Relaxed structures: Zr4MnRh3

Films of Zr4MnRh3 with (110) faces were cut to different thicknesses. Each has the bulk's composition, and bare surfaces. The in-plane lattice was held at the bulk's, and all atoms relaxed.

Zr4MnRh3 (P4/mmm), relaxed in PBEsol:
{"group": "P4/mmm", "cell": {"a": 3.2, "c": 13.094}, "sites": [["Mn", "1c", 0.5, 0.5, 0], ["Rh", "1d", 0.5, 0.5, 0.5], ["Rh", "2h", 0.5, 0.5, 0.2461], ["Zr", "2g", 0, 0, 0.1169], ["Zr", "2g", 0, 0, 0.3729]]}

The (110) surface of Zr4MnRh3 (P4/mmm), 4.6 Å film, relaxed in r2SCAN:
16
Lattice="12.7635 0 0 0 4.6509 0 0 0 15.2823" pbc="T T F"
Zr 1.662 2.325 6.396
Zr 4.797 2.325 6.434
Zr 7.967 2.325 6.434
Zr 11.101 2.325 6.396
Rh 3.258 0 6.733
Rh 6.382 0 6.712
Rh 9.506 0 6.733
Mn 0 0 7.228
Mn 0 2.325 8.054
Rh 3.258 2.325 8.549
Rh 9.506 2.325 8.549
Rh 6.382 2.325 8.57
Zr 4.797 0 8.848
Zr 7.967 0 8.848
Zr 1.662 0 8.886
Zr 11.101 0 8.886

The (110) surface of Zr4MnRh3 (P4/mmm), 4.6 Å film, relaxed in PBEsol:
16
Lattice="13.0909 0 0 0 4.5265 0 0 0 15.2823" pbc="T T F"
Zr 1.728 2.263 6.431
Zr 4.938 2.263 6.428
Zr 8.152 2.263 6.428
Zr 11.362 2.263 6.431
Rh 3.385 0 6.744
Rh 6.545 0 6.727
Rh 9.706 0 6.744
Mn 0 0 7.257
Mn 0 2.263 8.025
Rh 3.385 2.263 8.539
Rh 9.706 2.263 8.539
Rh 6.545 2.263 8.555
Zr 1.728 0 8.851
Zr 4.938 0 8.854
Zr 8.152 0 8.854
Zr 11.362 0 8.851

The (110) surface of Zr4MnRh3 (P4/mmm), 6.8 Å film, spin-polarized, relaxed in r2SCAN:
24
Lattice="12.7635 0 0 0 4.6509 0 0 0 17.5647" pbc="T T F"
Zr 1.629 2.325 6.378
Zr 4.794 2.325 6.375
Zr 7.97 2.325 6.375
Zr 11.134 2.325 6.378
Rh 3.224 0 6.638
Rh 6.382 0 6.643
Rh 9.54 0 6.638
Mn 0 0 6.652
Zr 1.69 0 8.782
Zr 4.813 0 8.782
Zr 7.951 0 8.782
Zr 11.074 0 8.782
Mn 0 2.325 8.782
Rh 3.316 2.325 8.782
Rh 6.382 2.325 8.782
Rh 9.448 2.325 8.782
Mn 0 0 10.912
Rh 3.224 0 10.927
Rh 6.382 0 10.921
Rh 9.54 0 10.927
Zr 1.629 2.325 11.187
Zr 4.794 2.325 11.19
Zr 7.97 2.325 11.19
Zr 11.134 2.325 11.187

The (110) surface of Zr4MnRh3 (P4/mmm), 6.8 Å film, spin-polarized, relaxed in PBEsol:
24
Lattice="13.0909 0 0 0 4.5265 0 0 0 17.5647" pbc="T T F"
Zr 4.902 2.263 6.402
Zr 8.189 2.263 6.402
Zr 1.579 2.263 6.49
Zr 11.512 2.263 6.49
Mn 0 0 6.714
Rh 3.298 0 6.698
Rh 6.545 0 6.67
Rh 9.793 0 6.698
Zr 1.638 0 8.782
Zr 4.922 0 8.782
Zr 8.169 0 8.782
Zr 11.453 0 8.782
Mn 0 2.263 8.782
Rh 3.375 2.263 8.782
Rh 6.545 2.263 8.782
Rh 9.716 2.263 8.782
Mn 0 0 10.851
Rh 3.298 0 10.867
Rh 6.545 0 10.895
Rh 9.793 0 10.867
Zr 1.579 2.263 11.075
Zr 11.512 2.263 11.075
Zr 4.902 2.263 11.163
Zr 8.189 2.263 11.163

The (110) surface of Zr4MnRh3 (P4/mmm), 9.1 Å film, relaxed in r2SCAN:
32
Lattice="12.7635 0 0 0 4.6509 0 0 0 19.847" pbc="T T F"
Zr 4.761 2.325 6.352
Zr 8.003 2.325 6.352
Zr 1.506 2.325 6.498
Zr 11.258 2.325 6.498
Rh 3.237 0 6.643
Rh 6.382 0 6.624
Rh 9.527 0 6.643
Mn 0 0 6.79
Zr 4.765 0 8.74
Zr 7.999 0 8.74
Mn 0 2.325 8.733
Rh 3.28 2.325 8.711
Rh 6.382 2.325 8.686
Rh 9.483 2.325 8.711
Zr 1.524 0 8.78
Zr 11.24 0 8.78
Mn 0 0 11.114
Rh 3.28 0 11.136
Rh 9.483 0 11.136
Zr 1.524 2.325 11.067
Zr 4.765 2.325 11.107
Zr 7.999 2.325 11.107
Zr 11.24 2.325 11.067
Rh 6.382 0 11.161
Mn 0 2.325 13.057
Rh 3.237 2.325 13.204
Rh 6.382 2.325 13.224
Rh 9.527 2.325 13.204
Zr 1.506 0 13.349
Zr 11.258 0 13.349
Zr 4.761 0 13.495
Zr 8.003 0 13.495

The (110) surface of Zr4MnRh3 (P4/mmm), 9.1 Å film, relaxed in PBEsol:
32
Lattice="13.0909 0 0 0 4.5265 0 0 0 19.847" pbc="T T F"
Zr 4.888 2.263 6.393
Zr 8.203 2.263 6.393
Zr 1.529 2.263 6.538
Zr 11.562 2.263 6.538
Rh 3.329 0 6.697
Rh 6.545 0 6.682
Rh 9.762 0 6.697
Mn 0 0 6.821
Rh 3.334 2.263 8.743
Rh 6.545 2.263 8.732
Rh 9.757 2.263 8.743
Zr 1.546 0 8.792
Zr 4.885 0 8.758
Zr 8.206 0 8.758
Zr 11.545 0 8.792
Mn 0 2.263 8.751
Mn 0 0 11.096
Rh 3.334 0 11.104
Rh 6.545 0 11.115
Rh 9.757 0 11.104
Zr 1.546 2.263 11.055
Zr 4.885 2.263 11.089
Zr 8.206 2.263 11.089
Zr 11.545 2.263 11.055
Mn 0 2.263 13.026
Rh 3.329 2.263 13.15
Rh 6.545 2.263 13.165
Rh 9.762 2.263 13.15
Zr 1.529 0 13.31
Zr 11.562 0 13.31
Zr 4.888 0 13.454
Zr 8.203 0 13.454

The (110) surface of Zr4MnRh3 (P4/mmm), 11.4 Å film, spin-polarized, relaxed in r2SCAN:
40
Lattice="12.7635 0 0 0 4.6509 0 0 0 22.1294" pbc="T T F"
Zr 1.621 2.325 6.287
Zr 4.789 2.325 6.272
Zr 7.975 2.325 6.272
Zr 11.142 2.325 6.287
Mn 0 0 6.633
Rh 3.229 0 6.596
Rh 6.382 0 6.565
Rh 9.534 0 6.596
Mn 0 2.325 8.486
Rh 3.306 2.325 8.647
Rh 6.382 2.325 8.622
Rh 9.458 2.325 8.647
Zr 4.801 0 8.694
Zr 7.963 0 8.694
Zr 1.645 0 8.758
Zr 11.118 0 8.758
Mn 0 0 11.065
Rh 3.269 0 11.065
Rh 6.382 0 11.065
Rh 9.494 0 11.065
Zr 1.573 2.325 11.065
Zr 4.782 2.325 11.065
Zr 7.981 2.325 11.065
Zr 11.19 2.325 11.065
Zr 1.645 0 13.371
Zr 4.801 0 13.435
Zr 7.963 0 13.435
Zr 11.118 0 13.371
Rh 3.306 2.325 13.482
Rh 6.382 2.325 13.508
Rh 9.458 2.325 13.482
Mn 0 2.325 13.643
Mn 0 0 15.496
Rh 3.229 0 15.534
Rh 9.534 0 15.534
Rh 6.382 0 15.564
Zr 1.621 2.325 15.843
Zr 11.142 2.325 15.843
Zr 4.789 2.325 15.858
Zr 7.975 2.325 15.858

The (110) surface of Zr4MnRh3 (P4/mmm), 11.4 Å film, spin-polarized, relaxed in PBEsol:
40
Lattice="13.0909 0 0 0 4.5265 0 0 0 22.1294" pbc="T T F"
Zr 4.891 2.263 6.383
Zr 8.199 2.263 6.383
Zr 1.571 2.263 6.533
Zr 11.52 2.263 6.533
Rh 3.289 0 6.721
Rh 6.545 0 6.656
Rh 9.801 0 6.721
Mn 0 0 6.757
Zr 4.902 0 8.75
Zr 8.189 0 8.75
Mn 0 2.263 8.726
Rh 6.545 2.263 8.651
Zr 1.576 0 8.837
Zr 11.515 0 8.837
Rh 3.315 2.263 8.777
Rh 9.776 2.263 8.777
Mn 0 0 11.065
Rh 3.292 0 11.065
Rh 6.545 0 11.065
Rh 9.799 0 11.065
Zr 1.546 2.263 11.065
Zr 4.901 2.263 11.065
Zr 8.19 2.263 11.065
Zr 11.545 2.263 11.065
Zr 1.576 0 13.293
Zr 11.515 0 13.293
Zr 4.902 0 13.38
Zr 8.189 0 13.38
Mn 0 2.263 13.404
Rh 3.315 2.263 13.353
Rh 9.776 2.263 13.353
Rh 6.545 2.263 13.478
Mn 0 0 15.373
Rh 3.289 0 15.409
Rh 9.801 0 15.409
Rh 6.545 0 15.474
Zr 1.571 2.263 15.596
Zr 11.52 2.263 15.596
Zr 4.891 2.263 15.747
Zr 8.199 2.263 15.747
